Relaxed structures: Y2Sc2In3N7

One point defect at a time was put into Y2Sc2In3N7: Sc-on-Y antisite (site 1 of 2); In vacancy (site 1 of 3). The perfect cell has 42 atoms. Its lattice was held, and the atoms relaxed.

Y2Sc2In3N7 (R3m), relaxed in r2SCAN:
{"group": "R3m", "cell": {"a": 3.329, "c": 56.14}, "sites": [["In", "3a", 0, 0, 0.5709], ["In", "3a", 0, 0, 0.7137], ["In", "3a", 0, 0, 0.8565], ["N", "3a", 0, 0, 0.0706], ["N", "3a", 0, 0, 0.2134], ["N", "3a", 0, 0, 0.356], ["N", "3a", 0, 0, 0.4989], ["N", "3a", 0, 0, 0.6447], ["N", "3a", 0, 0, 0.7875], ["N", "3a", 0, 0, 0.9278], ["Sc", "3a", 0, 0, 0.0012], ["Sc", "3a", 0, 0, 0.1441], ["Y", "3a", 0, 0, 0.286], ["Y", "3a", 0, 0, 0.4289]]}

Y2Sc2In3N7 (started in R3m), relaxed in PBEsol (doubtful: it relaxed to a cell whose proportions differ from the given one's by over 8%):
{"group": "Cm", "cell": {"a": 5.743, "b": 3.316, "c": 18.678, "beta": 95.88}, "sites": [["In", "2a", 0.1437, 0, 0.431], ["In", "2a", 0.2863, 0, 0.8589], ["In", "2a", 0.4289, 0, 0.2867], ["N", "2a", 0.0015, 0.5, 0.5045], ["N", "2a", 0.0719, 0, 0.2158], ["N", "2a", 0.1441, 0.5, 0.9325], ["N", "2a", 0.2126, 0, 0.6378], ["N", "2a", 0.2866, 0.5, 0.3599], ["N", "2a", 0.3552, 0, 0.0658], ["N", "2a", 0.4293, 0.5, 0.7878], ["Sc", "2a", 0.3561, 0.5, 0.5682], ["Sc", "2a", 0.4987, 0.5, 0.9961], ["Y", "2a", 0.0712, 0.5, 0.7135], ["Y", "2a", 0.2138, 0.5, 0.1415]]}

Y2Sc2In3N7 (R3m), relaxed in r2SCAN+rVV10:
{"group": "R3m", "cell": {"a": 3.321, "c": 55.99}, "sites": [["In", "3a", 0, 0, 0.1435], ["In", "3a", 0, 0, 0.2863], ["In", "3a", 0, 0, 0.4291], ["N", "3a", 0, 0, 0.0722], ["N", "3a", 0, 0, 0.2125], ["N", "3a", 0, 0, 0.3553], ["N", "3a", 0, 0, 0.5011], ["N", "3a", 0, 0, 0.644], ["N", "3a", 0, 0, 0.7866], ["N", "3a", 0, 0, 0.9294], ["Sc", "3a", 0, 0, 0.8559], ["Sc", "3a", 0, 0, 0.9988], ["Y", "3a", 0, 0, 0.5711], ["Y", "3a", 0, 0, 0.714]]}

A neutral Sc-on-Y antisite (site 1 of 2) in Y2Sc2In3N7 (R3m), 42-atom cell, relaxed in r2SCAN:
42
Lattice="0 -5.7663 0 4.9938 -2.8832 0 -1.6646 0.9611 18.7135" pbc="T T T"
N 1.666 -6.727 1.221
N 0 -3.846 1.221
N 3.328 -3.843 1.221
Y 1.665 -4.805 2.648
Y 0 -1.922 2.65
Y 3.329 -1.922 2.648
N 3.329 -5.766 4.054
N 1.664 -2.883 4.054
N 0 0 4.054
In 0 -3.844 5.383
In 3.329 -3.844 5.385
In 1.665 -0.961 5.383
N 1.665 -4.805 6.749
N 0 -1.922 6.749
N 3.329 -1.923 6.749
In 0.004 -5.764 8.079
In 3.329 -5.771 8.079
In 1.661 -2.881 8.079
N 3.329 -3.844 9.443
N 0 -3.844 9.456
N 1.665 -0.961 9.456
Sc 1.683 -4.795 10.665
Sc -0.018 -1.911 10.665
Sc 3.329 -1.944 10.665
N 3.329 -5.701 11.975
N 1.721 -2.916 11.975
N -0.057 -0.033 11.975
Sc 3.329 -3.844 13.301
Y 0 -3.844 13.369
Y 1.665 -0.961 13.369
N 1.719 -4.774 14.701
N 3.329 -1.985 14.701
N -0.054 -1.891 14.701
In 3.329 -5.749 16.039
In 1.68 -2.892 16.039
In -0.015 -0.009 16.039
N 0 -3.844 17.402
N 3.329 -3.844 17.434
N 1.664 -0.961 17.402
Sc 1.666 -4.805 18.625
Sc -0.001 -1.921 18.625
Sc 3.329 -1.923 18.625

A neutral Sc-on-Y antisite (site 1 of 2) in Y2Sc2In3N7 (R3m), 42-atom cell, relaxed in PBEsol (doubtful: it relaxed to a cell whose proportions differ from the given one's by over 8%):
42
Lattice="0 -5.7431 0 4.9737 -2.8716 0 -1.6579 0.9572 18.5795" pbc="T T T"
N 1.659 -6.7 1.209
N 0 -3.83 1.209
N 3.314 -3.828 1.209
Y 1.658 -4.786 2.621
Y 0 -1.914 2.623
Y 3.316 -1.914 2.621
N 3.316 -5.743 4.01
N 1.658 -2.871 4.01
N 0 0 4.01
In 0 -3.829 5.334
In 3.316 -3.829 5.336
In 1.658 -0.957 5.334
N 1.658 -4.786 6.701
N 0 -1.914 6.701
N 3.316 -1.914 6.701
In 0.003 -5.741 8.03
In 3.316 -5.747 8.03
In 1.655 -2.87 8.029
N 0 -3.829 9.407
N 3.316 -3.829 9.393
N 1.658 -0.957 9.407
Sc 1.676 -4.776 10.594
Sc -0.017 -1.904 10.594
Sc 3.316 -1.935 10.594
N 3.316 -5.679 11.895
N 1.714 -2.904 11.895
N -0.056 -0.032 11.895
Sc 3.316 -3.829 13.203
Y 0 -3.829 13.276
Y 1.658 -0.957 13.276
N 1.713 -4.755 14.588
N 3.316 -1.977 14.588
N -0.054 -1.883 14.588
In 3.316 -5.726 15.924
In 1.672 -2.88 15.924
In -0.015 -0.008 15.924
N 0 -3.828 17.288
N 3.315 -3.828 17.32
N 1.657 -0.957 17.288
Sc 1.659 -4.785 18.488
Sc -0.001 -1.914 18.488
Sc 3.316 -1.916 18.488

A neutral Sc-on-Y antisite (site 1 of 2) in Y2Sc2In3N7 (R3m), 42-atom cell, relaxed in r2SCAN+rVV10:
42
Lattice="0 -5.7523 0 4.9816 -2.8761 0 -1.6605 0.9587 18.6634" pbc="T T T"
N 1.662 -6.71 1.217
N 0 -3.836 1.217
N 3.32 -3.834 1.217
Y 1.66 -4.793 2.643
Y 0 -1.917 2.645
Y 3.321 -1.917 2.643
N 3.321 -5.752 4.045
N 1.66 -2.876 4.045
N 0 0 4.045
In 0 -3.835 5.371
In 3.321 -3.835 5.373
In 1.661 -0.959 5.371
N 1.661 -4.793 6.73
N 0 -1.917 6.73
N 3.321 -1.918 6.73
In 0.004 -5.75 8.058
In 3.321 -5.756 8.058
In 1.657 -2.874 8.058
N 0 -3.835 9.428
N 3.321 -3.835 9.415
N 1.661 -0.959 9.428
Sc 1.678 -4.783 10.635
Sc -0.018 -1.907 10.635
Sc 3.321 -1.938 10.635
N 3.321 -5.688 11.941
N 1.716 -2.908 11.941
N -0.056 -0.032 11.941
Y 0 -3.835 13.333
Sc 3.321 -3.835 13.267
Y 1.661 -0.959 13.333
N 1.714 -4.763 14.661
N 3.321 -1.98 14.661
N -0.053 -1.887 14.661
In 3.321 -5.735 15.997
In 1.675 -2.885 15.997
In -0.015 -0.009 15.997
N 0 -3.835 17.354
N 3.321 -3.835 17.387
N 1.66 -0.959 17.354
Sc 1.662 -4.793 18.575
Sc -0.001 -1.917 18.575
Sc 3.321 -1.919 18.575

A neutral In vacancy (site 1 of 3) in Y2Sc2In3N7 (R3m), 42-atom cell, spin-polarized, relaxed in r2SCAN:
41
Lattice="0 -5.7663 0 4.9938 -2.8832 0 -1.6646 0.9611 18.7135" pbc="T T T"
N 0.001 -3.845 1.219
N 3.33 -3.845 1.263
N 1.665 -0.961 1.263
Y 1.674 -4.81 2.604
Y 0.001 -1.913 2.603
Y 3.322 -1.927 2.603
N 0.001 -5.765 4.054
N 3.331 -5.767 4.054
N 1.664 -2.884 4.054
In 0 -3.844 5.356
In 3.33 -3.845 5.358
In 1.665 -0.961 5.358
N 1.665 -4.805 6.734
N -0.001 -1.922 6.735
N 3.329 -1.922 6.735
In 3.329 -5.766 8.07
In 1.664 -2.883 8.06
In 0 0 8.06
N 1.665 -6.727 9.425
N -0.001 -3.844 9.424
N 3.329 -3.845 9.425
Sc 1.639 -4.79 10.662
Sc 3.329 -1.951 10.662
Sc 0.025 -1.907 10.662
N 3.329 -5.766 11.94
N 1.664 -2.883 11.912
N -0.001 0.001 11.912
Y 1.694 -6.71 13.427
Y 3.329 -3.879 13.427
Y -0.032 -3.826 13.427
N 1.577 -4.754 14.69
N 3.328 -2.021 14.689
N 0.085 -1.872 14.689
In 1.663 -2.882 16.116
In -0.001 0.001 16.116
N 0.101 -3.902 17.507
N 3.33 -3.73 17.508
N 1.566 -1.019 17.508
Sc 3.332 -7.626 18.557
Sc 1.719 -4.837 18.557
Sc -0.053 -1.956 18.557

A neutral In vacancy (site 1 of 3) in Y2Sc2In3N7 (R3m), 42-atom cell, spin-polarized, relaxed in PBEsol (doubtful: it relaxed to a cell whose proportions differ from the given one's by over 8%):
41
Lattice="0 -5.7431 0 4.9737 -2.8716 0 -1.6579 0.9572 18.5795" pbc="T T T"
N 1.658 -6.699 1.242
N -0.001 -3.828 1.202
N 3.314 -3.829 1.242
Y 1.666 -4.791 2.575
Y -0.001 -1.904 2.574
Y 3.306 -1.919 2.574
N -0.001 -5.741 4.003
N 3.316 -5.743 4.003
N 1.656 -2.872 4.003
In -0.001 -3.828 5.308
In 3.315 -3.829 5.311
In 1.657 -0.957 5.311
N 1.658 -4.786 6.682
N -0.001 -1.914 6.682
N 3.315 -1.914 6.683
In 3.316 -5.743 8.027
In 1.658 -2.872 8.018
In 0 0 8.018
N 0.001 -3.829 9.368
N 3.317 -3.83 9.369
N 1.659 -0.958 9.369
Sc 1.641 -4.776 10.609
Sc 0.019 -1.904 10.609
Sc 3.317 -1.936 10.609
N 0.001 -5.743 11.825
N 3.318 -5.745 11.829
N 1.659 -2.873 11.825
Y 1.698 -6.679 13.359
Y 3.317 -3.874 13.359
Y -0.038 -3.807 13.359
N 1.575 -4.738 14.586
N 3.316 -2.01 14.582
N 0.083 -1.867 14.582
In 1.658 -2.87 15.975
In -0.001 -0.001 15.975
N 0.091 -3.881 17.392
N 3.315 -3.722 17.396
N 1.566 -1.01 17.396
Sc 3.316 -7.594 18.416
Sc 1.711 -4.817 18.418
Sc -0.055 -1.946 18.416

A neutral In vacancy (site 1 of 3) in Y2Sc2In3N7 (R3m), 42-atom cell, spin-polarized, relaxed in r2SCAN+rVV10:
41
Lattice="0 -5.7523 0 4.9816 -2.8761 0 -1.6605 0.9587 18.6634" pbc="T T T"
N 0.001 -3.836 1.216
N 3.322 -3.836 1.254
N 1.662 -0.959 1.254
Y 1.669 -4.799 2.598
Y 0.001 -1.909 2.597
Y 3.314 -1.923 2.597
N 0.001 -5.751 4.043
N 3.323 -5.753 4.043
N 1.66 -2.877 4.043
In 0 -3.835 5.343
In 3.321 -3.836 5.345
In 1.661 -0.959 5.345
N 1.661 -4.794 6.716
N 0 -1.917 6.716
N 3.321 -1.917 6.716
In 3.321 -5.752 8.049
In 1.66 -2.876 8.039
In 0 0 8.039
N 1.661 -6.71 9.399
N -0.002 -3.834 9.398
N 3.32 -3.836 9.399
Sc 1.636 -4.779 10.633
Sc 0.023 -1.903 10.633
Sc 3.32 -1.945 10.633
N 3.32 -5.752 11.907
N 1.659 -2.876 11.882
N -0.001 0.001 11.882
Y 1.69 -6.693 13.392
Y 3.32 -3.869 13.392
Y -0.032 -3.817 13.392
N 1.576 -4.745 14.655
N 3.32 -2.013 14.655
N 0.082 -1.869 14.655
In 1.66 -2.876 16.073
In 0 0 16.073
N 0.097 -3.891 17.456
N 3.322 -3.725 17.457
N 1.566 -1.014 17.457
Sc 3.323 -7.607 18.507
Sc 1.715 -4.825 18.508
Sc -0.053 -1.951 18.507
